Relaxed structures: FeCoNi2

Films of FeCoNi2 with (11-20) faces were cut to different thicknesses. Each has the bulk's composition, and bare surfaces. The in-plane lattice was held at the bulk's, and all atoms relaxed.

The (11-20) surface of FeCoNi2 (P-3m1), 3.7 Å film, spin-polarized, relaxed in r2SCAN:
12
Lattice="8.1267 0 0 0 4.3086 0 0 0 15.4601" pbc="T T F"
Fe 0 2.154 6.541
Ni 6.091 0.702 6.568
Co 4.063 2.154 6.607
Ni 2.035 3.606 6.568
Fe 0 0 7.73
Co 4.063 0 7.73
Ni 2.032 1.443 7.73
Ni 6.095 2.865 7.73
Ni 6.091 0.702 8.892
Fe 0 2.154 8.919
Co 4.063 2.154 8.853
Ni 2.035 3.606 8.892

The (11-20) surface of FeCoNi2 (P-3m1), 3.7 Å film, spin-polarized, relaxed in PBEsol:
12
Lattice="8.068 0 0 0 4.2611 0 0 0 15.4601" pbc="T T F"
Ni 6.037 0.72 6.569
Fe 0 2.131 6.552
Co 4.034 2.131 6.627
Ni 2.031 3.541 6.569
Fe 0 0 7.73
Co 4.034 0 7.73
Ni 2.013 1.402 7.73
Ni 6.055 2.859 7.73
Co 4.034 2.131 8.833
Ni 6.037 0.72 8.891
Fe 0 2.131 8.909
Ni 2.031 3.541 8.891

The (11-20) surface of FeCoNi2 (P-3m1), 4.9 Å film, spin-polarized, relaxed in r2SCAN:
16
Lattice="8.1267 0 0 0 4.3086 0 0 0 16.6902" pbc="T T F"
Fe 0 2.154 6.441
Ni 6.093 0.771 6.618
Ni 2.034 3.538 6.618
Co 4.063 2.154 6.658
Ni 2.004 1.412 7.646
Ni 6.123 2.896 7.646
Fe 0 0 7.671
Co 4.063 0 7.672
Ni 6.123 0.742 9.044
Fe 0 2.154 9.019
Co 4.063 2.154 9.018
Ni 2.004 3.567 9.044
Co 4.063 0 10.032
Ni 2.034 1.383 10.073
Ni 6.093 2.925 10.073
Fe 0 0 10.249

The (11-20) surface of FeCoNi2 (P-3m1), 4.9 Å film, spin-polarized, relaxed in PBEsol:
16
Lattice="8.068 0 0 0 4.2611 0 0 0 16.6902" pbc="T T F"
Fe 0 2.131 6.538
Ni 6.045 0.742 6.591
Ni 2.023 3.519 6.591
Co 4.034 2.131 6.67
Fe 0 0 7.7
Co 4.034 0 7.685
Ni 2.009 1.401 7.681
Ni 6.059 2.86 7.681
Ni 6.059 0.729 9.009
Fe 0 2.131 8.99
Co 4.034 2.131 9.005
Ni 2.009 3.532 9.009
Co 4.034 0 10.02
Ni 2.023 1.389 10.099
Ni 6.045 2.872 10.099
Fe 0 0 10.152

The (11-20) surface of FeCoNi2 (P-3m1), 6.2 Å film, spin-polarized, relaxed in r2SCAN:
20
Lattice="8.1267 0 0 0 4.3086 0 0 0 17.9203" pbc="T T F"
Fe 0 2.154 6.436
Ni 6.086 0.724 6.574
Ni 2.041 3.584 6.574
Co 4.063 2.154 6.665
Fe 0 0 7.653
Co 4.063 0 7.687
Ni 2.007 1.434 7.667
Ni 6.12 2.874 7.667
Ni 6.086 0.696 8.96
Fe 0 2.154 8.96
Co 4.063 2.154 8.96
Ni 2.04 3.613 8.96
Co 4.063 0 10.233
Fe 0 0 10.267
Ni 2.007 1.434 10.254
Ni 6.12 2.874 10.254
Ni 6.086 0.724 11.346
Co 4.063 2.154 11.256
Ni 2.041 3.584 11.346
Fe 0 2.154 11.484

The (11-20) surface of FeCoNi2 (P-3m1), 6.2 Å film, spin-polarized, relaxed in PBEsol:
20
Lattice="8.068 0 0 0 4.2611 0 0 0 17.9203" pbc="T T F"
Fe 0 2.131 6.522
Ni 6.035 0.712 6.582
Ni 2.033 3.549 6.582
Co 4.034 2.131 6.66
Fe 0 0 7.667
Co 4.034 0 7.718
Ni 2.01 1.418 7.692
Ni 6.058 2.843 7.692
Ni 6.05 0.689 8.96
Fe 0 2.131 8.96
Co 4.034 2.131 8.96
Ni 2.018 3.572 8.96
Co 4.034 0 10.203
Ni 2.01 1.418 10.228
Ni 6.058 2.843 10.228
Fe 0 0 10.253
Ni 6.035 0.712 11.338
Co 4.034 2.131 11.261
Ni 2.033 3.549 11.338
Fe 0 2.131 11.399

The (11-20) surface of FeCoNi2 (P-3m1), 7.4 Å film, spin-polarized, relaxed in r2SCAN:
24
Lattice="8.1267 0 0 0 4.3086 0 0 0 19.1504" pbc="T T F"
Fe 0 2.154 6.438
Ni 6.081 0.733 6.56
Ni 2.045 3.576 6.56
Co 4.063 2.154 6.673
Fe 0 0 7.64
Co 4.063 0 7.679
Ni 2.016 1.424 7.671
Ni 6.111 2.885 7.671
Ni 6.089 0.703 8.944
Fe 0 2.154 8.928
Ni 2.037 3.605 8.944
Co 4.063 2.154 8.992
Fe 0 0 10.222
Co 4.063 0 10.159
Ni 2.037 1.451 10.206
Ni 6.089 2.857 10.206
Ni 6.111 0.731 11.479
Fe 0 2.154 11.51
Co 4.063 2.154 11.472
Ni 2.016 3.578 11.479
Co 4.063 0 12.477
Ni 2.045 1.422 12.59
Ni 6.081 2.887 12.59
Fe 0 0 12.713

The (11-20) surface of FeCoNi2 (P-3m1), 7.4 Å film, spin-polarized, relaxed in PBEsol:
24
Lattice="8.068 0 0 0 4.2611 0 0 0 19.1504" pbc="T T F"
Fe 0 2.131 6.535
Ni 6.038 0.725 6.576
Ni 2.03 3.536 6.576
Co 4.034 2.131 6.673
Fe 0 0 7.68
Co 4.034 0 7.705
Ni 2.018 1.406 7.704
Ni 6.05 2.855 7.704
Fe 0 2.131 8.937
Ni 6.049 0.703 8.957
Co 4.034 2.131 8.99
Ni 2.019 3.558 8.957
Fe 0 0 10.213
Co 4.034 0 10.161
Ni 2.019 1.427 10.193
Ni 6.049 2.834 10.193
Ni 6.05 0.724 11.446
Co 4.034 2.131 11.446
Ni 2.018 3.537 11.446
Fe 0 2.131 11.471
Co 4.034 0 12.478
Fe 0 0 12.615
Ni 2.03 1.406 12.574
Ni 6.038 2.855 12.574
